Relaxed structures: Cs2UI6

In Cs2UI6, every U atom was replaced by Mo or Ce. Each began in the structure of Cs2UI6, and the atoms and the lattice relaxed within its symmetry.

Cs2MoI6 (P-3m1), held on the lattice of Cs2UI6, spin-polarized, relaxed in PBEsol (our DFT code):
{"group": "P-3m1", "cell": {"a": 8.24, "c": 6.828}, "sites": [["Cs", "2d", "1/3", "2/3", 0.7843], ["I", "6i", 0.1574, 0.3148, 0.2332], ["Mo", "1a", 0, 0, 0]]}

Cs2MoI6 (P-3m1), held on the lattice of Cs2UI6, spin-polarized, relaxed in r2SCAN (VASP):
{"group": "P-3m1", "cell": {"a": 8.454, "c": 6.986}, "sites": [["Cs", "2d", "1/3", "2/3", 0.7775], ["I", "6i", 0.1561, 0.3122, 0.2301], ["Mo", "1a", 0, 0, 0]]}
